Relaxed structures: CsK2ScP2O8

In CsK2ScP2O8, every K atom was replaced by Na, Rb or Ag. Each began in the structure of CsK2ScP2O8, and the atoms and the lattice relaxed within its symmetry.

CsK2ScP2O8 (P-3m1), relaxed in HSE06 (our DFT code):
{"group": "P-3m1", "cell": {"a": 5.501, "c": 7.981}, "sites": [["Cs", "1a", 0, 0, 0], ["K", "2d", "1/3", "2/3", 0.2495], ["O", "2d", "1/3", "2/3", 0.9062], ["O", "6i", 0.1806, 0.3613, 0.6506], ["P", "2d", "1/3", "2/3", 0.7167], ["Sc", "1b", 0, 0, 0.5]]}

CsK2ScP2O8 (P-3m1), relaxed in vdW-DF3-opt1 (Quantum ESPRESSO):
{"group": "P-3m1", "cell": {"a": 5.511, "c": 7.685}, "sites": [["Cs", "1a", 0, 0, 0], ["K", "2d", "1/3", "2/3", 0.2687], ["O", "2d", "1/3", "2/3", 0.9243], ["O", "6i", 0.1799, 0.3599, 0.6544], ["P", "2d", "1/3", "2/3", 0.7264], ["Sc", "1b", 0, 0, 0.5]]}

CsK2ScP2O8 (P-3m1), relaxed in HSE12 (our DFT code):
{"group": "P-3m1", "cell": {"a": 5.488, "c": 7.956}, "sites": [["Cs", "1a", 0, 0, 0], ["K", "2d", "1/3", "2/3", 0.2489], ["O", "2d", "1/3", "2/3", 0.9065], ["O", "6i", 0.1807, 0.3614, 0.6509], ["P", "2d", "1/3", "2/3", 0.7169], ["Sc", "1b", 0, 0, 0.5]]}

CsK2ScP2O8 (P-3m1), relaxed in LDA (CP2K):
{"group": "P-3m1", "cell": {"a": 5.454, "c": 7.58}, "sites": [["Cs", "1a", 0, 0, 0], ["K", "2d", "1/3", "2/3", 0.2705], ["O", "2d", "1/3", "2/3", 0.926], ["O", "6i", 0.1798, 0.3595, 0.6546], ["P", "2d", "1/3", "2/3", 0.7273], ["Sc", "1b", 0, 0, 0.5]]}

CsNa2ScP2O8 (P-3m1), unstable to distortion according to a learned potential, relaxed in PBEsol (our DFT code):
{"group": "P-3m1", "cell": {"a": 5.445, "c": 7.411}, "sites": [["Cs", "1a", 0, 0, 0], ["Na", "2d", "1/3", "2/3", 0.2606], ["O", "2d", "1/3", "2/3", 0.9433], ["O", "6i", 0.1793, 0.3586, 0.6628], ["P", "2d", "1/3", "2/3", 0.7387], ["Sc", "1b", 0, 0, 0.5]]}

CsNa2ScP2O8 (P-3m1), unstable to distortion according to a learned potential, relaxed in r2SCAN (our DFT code):
{"group": "P-3m1", "cell": {"a": 5.447, "c": 7.453}, "sites": [["Cs", "1a", 0, 0, 0], ["Na", "2d", "1/3", "2/3", 0.2568], ["O", "2d", "1/3", "2/3", 0.9398], ["O", "6i", 0.1801, 0.3601, 0.6625], ["P", "2d", "1/3", "2/3", 0.7372], ["Sc", "1b", 0, 0, 0.5]]}

CsNa2ScP2O8 (P-3m1), unstable to distortion according to a learned potential, relaxed in r2SCAN+D3(BJ)-ATM (our DFT code):
{"group": "P-3m1", "cell": {"a": 5.437, "c": 7.395}, "sites": [["Cs", "1a", 0, 0, 0], ["Na", "2d", "1/3", "2/3", 0.2611], ["O", "2d", "1/3", "2/3", 0.9429], ["O", "6i", 0.1801, 0.3602, 0.663], ["P", "2d", "1/3", "2/3", 0.739], ["Sc", "1b", 0, 0, 0.5]]}

CsRb2ScP2O8 (P-3m1), relaxed in PBEsol (our DFT code):
{"group": "P-3m1", "cell": {"a": 5.534, "c": 8.077}, "sites": [["Cs", "1a", 0, 0, 0], ["O", "2d", "1/3", "2/3", 0.9005], ["O", "6i", 0.1801, 0.3603, 0.6467], ["P", "2d", "1/3", "2/3", 0.7115], ["Rb", "2d", "1/3", "2/3", 0.2446], ["Sc", "1b", 0, 0, 0.5]]}

CsRb2ScP2O8 (P-3m1), relaxed in r2SCAN (our DFT code):
{"group": "P-3m1", "cell": {"a": 5.545, "c": 8.149}, "sites": [["Cs", "1a", 0, 0, 0], ["O", "2d", "1/3", "2/3", 0.8956], ["O", "6i", 0.1811, 0.3622, 0.6455], ["P", "2d", "1/3", "2/3", 0.709], ["Rb", "2d", "1/3", "2/3", 0.2412], ["Sc", "1b", 0, 0, 0.5]]}

CsRb2ScP2O8 (P-3m1), relaxed in r2SCAN+D3(BJ)-ATM (our DFT code):
{"group": "P-3m1", "cell": {"a": 5.534, "c": 8.093}, "sites": [["Cs", "1a", 0, 0, 0], ["O", "2d", "1/3", "2/3", 0.8978], ["O", "6i", 0.181, 0.362, 0.6461], ["P", "2d", "1/3", "2/3", 0.7101], ["Rb", "2d", "1/3", "2/3", 0.2425], ["Sc", "1b", 0, 0, 0.5]]}

CsAg2ScP2O8 (P-3m1), unstable to distortion according to a learned potential, relaxed in PBEsol (our DFT code):
{"group": "P-3m1", "cell": {"a": 5.423, "c": 7.45}, "sites": [["Ag", "2d", "1/3", "2/3", 0.2479], ["Cs", "1a", 0, 0, 0], ["O", "2d", "1/3", "2/3", 0.9426], ["O", "6i", 0.1786, 0.3572, 0.6638], ["P", "2d", "1/3", "2/3", 0.7385], ["Sc", "1b", 0, 0, 0.5]]}

CsAg2ScP2O8 (P-3m1), unstable to distortion according to a learned potential, relaxed in r2SCAN (our DFT code):
{"group": "P-3m1", "cell": {"a": 5.44, "c": 7.513}, "sites": [["Ag", "2d", "1/3", "2/3", 0.2483], ["Cs", "1a", 0, 0, 0], ["O", "2d", "1/3", "2/3", 0.9368], ["O", "6i", 0.1797, 0.3594, 0.6621], ["P", "2d", "1/3", "2/3", 0.7354], ["Sc", "1b", 0, 0, 0.5]]}

CsAg2ScP2O8 (P-3m1), unstable to distortion according to a learned potential, relaxed in vdW-DF3-opt1 (Quantum ESPRESSO):
{"group": "P-3m1", "cell": {"a": 5.44, "c": 7.391}, "sites": [["Ag", "2d", "1/3", "2/3", 0.2595], ["Cs", "1a", 0, 0, 0], ["O", "2d", "1/3", "2/3", 0.9466], ["O", "6i", 0.1788, 0.3576, 0.664], ["P", "2d", "1/3", "2/3", 0.7406], ["Sc", "1b", 0, 0, 0.5]]}

CsAg2ScP2O8 (P-3m1), unstable to distortion according to a learned potential, relaxed in r2SCAN+D3(BJ)-ATM (our DFT code):
{"group": "P-3m1", "cell": {"a": 5.43, "c": 7.46}, "sites": [["Ag", "2d", "1/3", "2/3", 0.2526], ["Cs", "1a", 0, 0, 0], ["O", "2d", "1/3", "2/3", 0.9394], ["O", "6i", 0.1797, 0.3593, 0.6625], ["P", "2d", "1/3", "2/3", 0.7368], ["Sc", "1b", 0, 0, 0.5]]}

CsAg2ScP2O8 (P-3m1), unstable to distortion according to a learned potential, relaxed in HSE12 (our DFT code):
{"group": "P-3m1", "cell": {"a": 5.435, "c": 7.593}, "sites": [["Ag", "2d", "1/3", "2/3", 0.2371], ["Cs", "1a", 0, 0, 0], ["O", "2d", "1/3", "2/3", 0.9302], ["O", "6i", 0.1798, 0.3597, 0.6609], ["P", "2d", "1/3", "2/3", 0.7314], ["Sc", "1b", 0, 0, 0.5]]}

CsAg2ScP2O8 (P-3m1), unstable to distortion according to a learned potential, relaxed in LDA (CP2K):
{"group": "P-3m1", "cell": {"a": 5.38, "c": 7.295}, "sites": [["Ag", "2d", "1/3", "2/3", 0.2573], ["Cs", "1a", 0, 0, 0], ["O", "2d", "1/3", "2/3", 0.9484], ["O", "6i", 0.1786, 0.3571, 0.6645], ["P", "2d", "1/3", "2/3", 0.7415], ["Sc", "1b", 0, 0, 0.5]]}

CsAg2ScP2O8 (P-3m1), held on the lattice of CsK2ScP2O8, relaxed in HSE06 (our DFT code):
{"group": "P-3m1", "cell": {"a": 5.502, "c": 7.977}, "sites": [["Ag", "2d", "1/3", "2/3", 0.2145], ["Cs", "1a", 0, 0, 0], ["O", "2d", "1/3", "2/3", 0.9139], ["O", "6i", 0.18, 0.3601, 0.6575], ["P", "2d", "1/3", "2/3", 0.7225], ["Sc", "1b", 0, 0, 0.5]]}

CsAg2ScP2O8 (P-3m1), held on the lattice of CsK2ScP2O8, relaxed in PBEsol (our DFT code):
{"group": "P-3m1", "cell": {"a": 5.501, "c": 7.795}, "sites": [["Ag", "2d", "1/3", "2/3", 0.2194], ["Cs", "1a", 0, 0, 0], ["O", "2d", "1/3", "2/3", 0.9256], ["O", "6i", 0.1791, 0.3582, 0.6604], ["P", "2d", "1/3", "2/3", 0.7287], ["Sc", "1b", 0, 0, 0.5]]}

CsAg2ScP2O8 (P-3m1), held on the lattice of CsK2ScP2O8, relaxed in r2SCAN (our DFT code):
{"group": "P-3m1", "cell": {"a": 5.507, "c": 7.864}, "sites": [["Ag", "2d", "1/3", "2/3", 0.2235], ["Cs", "1a", 0, 0, 0], ["O", "2d", "1/3", "2/3", 0.9205], ["O", "6i", 0.18, 0.3601, 0.659], ["P", "2d", "1/3", "2/3", 0.7264], ["Sc", "1b", 0, 0, 0.5]]}

CsAg2ScP2O8 (P-3m1), held on the lattice of CsK2ScP2O8, relaxed in r2SCAN+D3(BJ)-ATM (our DFT code):
{"group": "P-3m1", "cell": {"a": 5.497, "c": 7.799}, "sites": [["Ag", "2d", "1/3", "2/3", 0.2279], ["Cs", "1a", 0, 0, 0], ["O", "2d", "1/3", "2/3", 0.9233], ["O", "6i", 0.18, 0.36, 0.6595], ["P", "2d", "1/3", "2/3", 0.7279], ["Sc", "1b", 0, 0, 0.5]]}
